Relaxed structures from a DFT study of Be on Ga's site in GaN (P63mc)

They can include metastable forms, forms that only their symmetry keeps from distorting, and reference structures, such as a clean host or a free molecule. Many lattices were held, and may come from another functional.

A supercell with the defect (1 Be, 35 Ga and 36 N atoms, charge -1), relaxed in r2SCAN:
72
Lattice="9.567 0 0 4.7835 8.2853 0 0 0 10.3854" pbc="T T T"
Be 9.569 1.844 0.008
Ga 4.786 4.605 0
N 9.564 1.839 1.84
N 3.188 1.839 1.956
N 6.374 1.839 1.956
N 4.781 4.6 1.961
N 7.969 4.601 1.956
N 11.16 4.601 1.956
N 6.376 7.361 1.956
N 9.564 7.362 1.959
N 12.753 7.361 1.956
Ga 1.557 0.938 2.549
Ga 8.004 0.938 2.549
Ga 9.564 3.64 2.549
Ga 4.781 0.922 2.591
Ga 3.183 3.678 2.592
Ga 6.379 3.678 2.592
Ga 4.781 6.446 2.592
Ga 7.967 6.44 2.591
Ga 11.162 6.44 2.591
N 1.593 0.925 4.529
N 7.98 0.925 4.529
N 9.57 3.68 4.529
N 4.786 0.924 4.555
N 3.19 3.684 4.555
N 6.382 3.684 4.555
N 4.786 6.448 4.555
N 7.974 6.446 4.555
N 11.165 6.446 4.555
Ga 3.182 1.838 5.194
Ga 6.391 1.838 5.194
Ga 9.57 1.844 5.187
Ga 4.786 4.605 5.193
Ga 7.985 4.6 5.194
Ga 11.154 4.6 5.194
Ga 6.381 7.379 5.194
Ga 9.57 7.367 5.195
Ga 12.759 7.379 5.194
N 9.564 1.839 7.13
N 4.781 4.601 7.148
N 3.178 1.833 7.155
N 6.384 1.833 7.155
N 7.979 4.596 7.155
N 11.15 4.596 7.155
N 6.376 7.372 7.155
N 9.564 7.362 7.151
N 12.753 7.373 7.155
Ga 1.567 0.933 7.846
Ga 4.781 0.921 7.798
Ga 7.994 0.933 7.846
Ga 3.183 3.678 7.793
Ga 6.378 3.678 7.793
Ga 9.564 3.652 7.846
Ga 4.781 6.446 7.793
Ga 7.967 6.44 7.799
Ga 11.161 6.44 7.799
N 3.194 3.686 9.745
N 6.379 3.686 9.745
N 4.786 6.444 9.745
N 4.786 0.93 9.753
N 1.505 0.976 9.788
N 8.067 0.976 9.788
N 9.57 3.579 9.788
N 7.969 6.443 9.753
N 11.17 6.443 9.753
Ga 3.146 1.837 10.378
Ga 6.427 1.837 10.378
Ga 8.004 4.569 10.378
Ga 11.135 4.569 10.378
Ga 6.363 7.411 10.378
Ga 9.57 7.367 10.382
Ga 12.776 7.41 10.378

A supercell with the defect (1 Be, 95 Ga and 96 N atoms, charge -1), relaxed in r2SCAN:
192
Lattice="12.756 0 0 6.378 11.047 0 0 0 15.5782" pbc="T T T"
Ga 6.379 1.84 -0.001
Be 12.755 1.841 0.005
Ga 4.778 4.6 0.001
Ga 7.98 4.6 0.001
Ga 6.379 7.373 0.001
Ga 9.569 7.366 -0.001
Ga 12.757 7.357 -0.001
Ga 15.944 7.366 -0.001
Ga 11.155 10.131 -0.001
Ga 14.357 10.131 -0.001
N 12.755 1.84 1.84
N 3.188 1.841 1.956
N 6.377 1.84 1.958
N 9.566 1.841 1.956
N 4.784 4.603 1.959
N 7.971 4.603 1.959
N 11.16 4.602 1.956
N 14.35 4.602 1.956
N 6.377 7.363 1.959
N 9.567 7.365 1.958
N 12.755 7.365 1.958
N 15.943 7.365 1.958
N 7.971 10.126 1.956
N 11.161 10.126 1.957
N 14.349 10.125 1.958
N 17.539 10.126 1.956
Ga 1.557 0.942 2.547
Ga 11.197 0.941 2.548
Ga 12.755 3.639 2.547
Ga 4.775 0.923 2.589
Ga 7.978 0.922 2.589
Ga 3.184 3.68 2.588
Ga 6.377 3.681 2.594
Ga 9.57 3.68 2.588
Ga 4.782 6.444 2.594
Ga 7.972 6.444 2.594
Ga 11.162 6.436 2.589
Ga 14.348 6.436 2.589
Ga 6.377 9.211 2.588
Ga 9.56 9.21 2.589
Ga 12.755 9.205 2.594
Ga 15.949 9.21 2.589
N 1.59 0.924 4.531
N 11.166 0.924 4.532
N 3.191 3.684 4.55
N 9.566 3.684 4.55
N 12.757 3.678 4.531
N 6.378 9.205 4.55
N 4.784 0.921 4.551
N 7.973 0.921 4.551
N 6.379 3.683 4.554
N 4.784 6.445 4.554
N 7.973 6.445 4.554
N 11.162 6.445 4.551
N 14.351 6.445 4.551
N 9.568 9.207 4.551
N 12.756 9.206 4.554
N 15.945 9.207 4.551
Ga 3.182 1.839 5.178
Ga 6.378 1.841 5.19
Ga 9.574 1.839 5.178
Ga 12.756 1.842 5.178
Ga 4.782 4.603 5.191
Ga 7.975 4.603 5.191
Ga 11.168 4.599 5.178
Ga 14.345 4.599 5.178
Ga 6.379 7.368 5.191
Ga 9.569 7.366 5.19
Ga 12.757 7.364 5.19
Ga 15.944 7.366 5.19
Ga 7.972 10.135 5.178
Ga 11.161 10.128 5.189
Ga 14.352 10.128 5.19
Ga 17.541 10.134 5.179
N 3.188 1.84 7.141
N 6.377 1.84 7.15
N 9.567 1.84 7.141
N 12.755 1.84 7.141
N 11.161 4.602 7.141
N 14.349 4.602 7.141
N 9.567 7.364 7.149
N 12.755 7.363 7.15
N 15.944 7.364 7.15
N 7.972 10.127 7.142
N 11.16 10.126 7.149
N 14.35 10.126 7.15
N 17.539 10.127 7.142
N 4.782 4.602 7.15
N 7.973 4.602 7.15
N 6.377 7.365 7.15
Ga 1.593 0.921 7.784
Ga 4.78 0.922 7.789
Ga 7.975 0.921 7.789
Ga 11.162 0.92 7.784
Ga 3.185 3.68 7.788
Ga 6.377 3.681 7.79
Ga 9.57 3.68 7.788
Ga 12.755 3.681 7.784
Ga 4.782 6.444 7.79
Ga 7.972 6.444 7.79
Ga 11.161 6.44 7.789
Ga 14.35 6.44 7.789
Ga 6.377 9.209 7.788
Ga 9.564 9.207 7.79
Ga 12.755 9.205 7.79
Ga 15.947 9.207 7.79
N 1.595 0.921 9.738
N 4.782 0.922 9.747
N 7.976 0.922 9.747
N 11.162 0.921 9.738
N 3.187 3.681 9.747
N 6.379 3.682 9.747
N 9.571 3.681 9.747
N 12.757 3.683 9.738
N 4.784 6.445 9.747
N 7.974 6.445 9.747
N 11.162 6.441 9.747
N 14.352 6.442 9.747
N 6.379 9.21 9.747
N 9.565 9.208 9.748
N 12.757 9.206 9.747
N 15.948 9.207 9.748
Ga 3.183 1.839 10.398
Ga 6.379 1.84 10.391
Ga 9.575 1.839 10.398
Ga 12.757 1.842 10.388
Ga 4.782 4.602 10.388
Ga 7.976 4.602 10.388
Ga 11.169 4.598 10.398
Ga 14.346 4.598 10.398
Ga 6.379 7.368 10.388
Ga 9.569 7.366 10.391
Ga 12.757 7.363 10.391
Ga 15.945 7.366 10.391
Ga 7.972 10.134 10.398
Ga 11.161 10.128 10.39
Ga 14.353 10.128 10.39
Ga 17.542 10.134 10.398
N 6.378 1.838 12.346
N 12.755 1.84 12.323
N 4.782 4.602 12.343
N 7.973 4.602 12.343
N 6.378 7.365 12.343
N 9.568 7.365 12.347
N 12.756 7.363 12.345
N 15.943 7.365 12.346
N 11.16 10.126 12.345
N 14.351 10.126 12.345
N 3.178 1.837 12.351
N 9.577 1.836 12.351
N 11.17 4.595 12.351
N 14.342 4.595 12.351
N 7.97 10.137 12.351
N 17.54 10.137 12.351
Ga 1.567 0.936 13.04
Ga 4.775 0.922 12.992
Ga 7.98 0.922 12.992
Ga 11.188 0.936 13.04
Ga 12.756 3.65 13.04
Ga 3.185 3.679 12.99
Ga 6.378 3.681 12.986
Ga 9.571 3.679 12.99
Ga 4.783 6.444 12.986
Ga 7.973 6.444 12.986
Ga 11.163 6.435 12.992
Ga 14.348 6.435 12.992
Ga 6.378 9.211 12.99
Ga 9.561 9.211 12.992
Ga 12.755 9.205 12.987
Ga 15.95 9.211 12.992
N 4.77 0.927 14.945
N 7.987 0.927 14.945
N 3.192 3.684 14.94
N 6.379 3.684 14.941
N 9.567 3.684 14.94
N 4.785 6.444 14.941
N 7.972 6.444 14.941
N 11.164 6.429 14.945
N 14.349 6.429 14.945
N 6.379 9.206 14.94
N 9.555 9.216 14.945
N 12.756 9.206 14.942
N 15.958 9.216 14.945
N 1.498 0.979 14.98
N 11.259 0.977 14.98
N 12.758 3.569 14.98
Ga 3.131 1.837 15.573
Ga 9.625 1.836 15.573
Ga 11.197 4.555 15.572
Ga 14.317 4.555 15.572
Ga 7.949 10.182 15.572
Ga 17.564 10.181 15.573

A supercell with the defect (1 Be, 35 Ga and 36 N atoms, charge -1), relaxed in HSE06 with r2SCAN's correction to the forces for the k-mesh:
72
Lattice="9.5511 0 0 4.7755 8.2715 0 0 0 10.3603" pbc="T T T"
Be 9.554 1.84 0.008
Ga 4.778 4.597 -0.001
N 9.549 1.836 1.84
N 3.183 1.836 1.953
N 6.363 1.836 1.953
N 4.773 4.593 1.958
N 7.955 4.594 1.953
N 11.142 4.594 1.953
N 6.365 7.348 1.953
N 9.548 7.35 1.955
N 12.732 7.348 1.952
Ga 1.556 0.936 2.54
Ga 7.991 0.937 2.54
Ga 9.549 3.635 2.54
Ga 4.773 0.921 2.583
Ga 3.177 3.672 2.585
Ga 6.369 3.672 2.585
Ga 4.773 6.436 2.585
Ga 7.954 6.43 2.583
Ga 11.144 6.43 2.583
N 1.591 0.924 4.519
N 4.778 0.923 4.545
N 7.966 0.924 4.519
N 3.185 3.678 4.546
N 6.371 3.678 4.546
N 9.554 3.674 4.519
N 4.778 6.437 4.546
N 7.961 6.435 4.545
N 11.147 6.435 4.545
Ga 3.176 1.834 5.181
Ga 6.38 1.834 5.18
Ga 9.553 1.84 5.172
Ga 4.778 4.597 5.18
Ga 7.972 4.592 5.18
Ga 11.135 4.592 5.18
Ga 6.37 7.366 5.18
Ga 9.553 7.355 5.181
Ga 12.737 7.366 5.18
N 3.173 1.831 7.139
N 6.373 1.831 7.138
N 9.549 1.836 7.112
N 4.773 4.593 7.132
N 7.965 4.588 7.138
N 11.132 4.588 7.138
N 9.549 7.35 7.135
N 6.365 7.36 7.138
N 12.732 7.36 7.138
Ga 1.564 0.932 7.826
Ga 4.773 0.92 7.779
Ga 7.982 0.932 7.825
Ga 9.549 3.645 7.826
Ga 3.178 3.672 7.773
Ga 6.368 3.672 7.773
Ga 4.773 6.435 7.773
Ga 7.955 6.43 7.779
Ga 11.143 6.43 7.779
N 4.778 0.928 9.731
N 3.189 3.68 9.722
N 6.367 3.68 9.722
N 4.778 6.433 9.722
N 7.956 6.432 9.731
N 11.152 6.433 9.731
N 1.505 0.972 9.764
N 8.052 0.973 9.764
N 9.553 3.576 9.764
Ga 3.14 1.834 10.353
Ga 6.416 1.834 10.352
Ga 7.989 4.561 10.353
Ga 11.117 4.561 10.353
Ga 6.352 7.397 10.352
Ga 9.554 7.355 10.356
Ga 12.755 7.398 10.352

A supercell with the defect (1 Be, 35 Ga and 36 N atoms, charge -1), relaxed in PBEsol with r2SCAN's correction to the forces for the k-mesh:
72
Lattice="9.5416 0 0 4.7708 8.2633 0 0 0 10.3637" pbc="T T T"
Be 9.544 1.839 0.007
Ga 4.774 4.593 0
N 9.539 1.833 1.83
N 3.179 1.834 1.952
N 6.357 1.834 1.952
N 4.768 4.588 1.957
N 7.947 4.589 1.952
N 11.13 4.589 1.952
N 6.358 7.341 1.952
N 9.539 7.342 1.954
N 12.719 7.341 1.952
Ga 1.552 0.936 2.542
Ga 7.984 0.936 2.542
Ga 9.539 3.63 2.542
Ga 4.768 0.919 2.586
Ga 3.174 3.668 2.587
Ga 6.362 3.668 2.587
Ga 4.768 6.429 2.587
Ga 7.945 6.423 2.586
Ga 11.132 6.423 2.586
N 1.589 0.923 4.518
N 4.774 0.922 4.546
N 7.959 0.923 4.518
N 3.182 3.674 4.546
N 6.366 3.674 4.546
N 9.545 3.67 4.518
N 4.774 6.431 4.546
N 7.953 6.429 4.545
N 11.136 6.429 4.546
Ga 3.173 1.833 5.184
Ga 6.374 1.833 5.183
Ga 9.544 1.839 5.176
Ga 4.774 4.593 5.183
Ga 7.964 4.587 5.184
Ga 11.124 4.587 5.184
Ga 9.544 7.348 5.184
Ga 6.364 7.36 5.183
Ga 12.725 7.36 5.183
N 3.169 1.828 7.14
N 6.367 1.828 7.14
N 9.539 1.834 7.114
N 4.768 4.588 7.133
N 7.958 4.583 7.14
N 11.12 4.583 7.14
N 9.539 7.342 7.136
N 6.358 7.353 7.14
N 12.719 7.353 7.14
Ga 1.563 0.93 7.831
Ga 4.768 0.918 7.783
Ga 7.973 0.93 7.831
Ga 9.539 3.642 7.831
Ga 3.175 3.669 7.777
Ga 6.362 3.668 7.777
Ga 4.768 6.429 7.777
Ga 7.946 6.423 7.783
Ga 11.131 6.423 7.783
N 4.774 0.928 9.733
N 3.186 3.677 9.725
N 6.362 3.676 9.725
N 4.774 6.427 9.725
N 7.948 6.426 9.733
N 11.141 6.426 9.733
N 1.498 0.977 9.769
N 8.05 0.976 9.769
N 9.545 3.564 9.769
Ga 3.136 1.832 10.357
Ga 6.411 1.832 10.357
Ga 7.983 4.556 10.357
Ga 11.105 4.556 10.357
Ga 9.544 7.348 10.361
Ga 6.346 7.392 10.357
Ga 12.742 7.392 10.356
